Relaxed structures: Na2TaNbO6

The crystal structure of Na2TaNbO6 was changed from Pm to Pmm2 or P4/mmm. The composition was held, and the atoms and the lattice relaxed within each structure's symmetry.

Na2TaNbO6 (Pm), unstable to distortion according to a learned potential, relaxed in PBEsol (Quantum ESPRESSO):
{"group": "Pm", "cell": {"a": 3.949, "b": 7.842, "c": 3.96, "beta": 90.32}, "sites": [["Na", "2c", 0.5139, 0.2498, 0.4658], ["Nb", "1a", 0.0029, 0, 0.9827], ["O", "1a", 0.4787, 0, 0.0192], ["O", "1a", 0.972, 0, 0.5105], ["O", "1b", 0.479, 0.5, 0.0161], ["O", "1b", 0.9744, 0.5, 0.5097], ["O", "2c", 0.9707, 0.25, 0.0195], ["Ta", "1b", 0.9934, 0.5, 0.9913]]}

Na2TaNbO6 (P4/mmm), unstable to distortion according to a learned potential, relaxed in PBEsol (Quantum ESPRESSO):
{"group": "P4/mmm", "cell": {"a": 3.938, "c": 7.877}, "sites": [["Na", "2h", 0.5, 0.5, 0.2513], ["Nb", "1b", 0, 0, 0.5], ["O", "2e", 0, 0.5, 0.5], ["O", "2f", 0, 0.5, 0], ["O", "2g", 0, 0, 0.2499], ["Ta", "1a", 0, 0, 0]]}
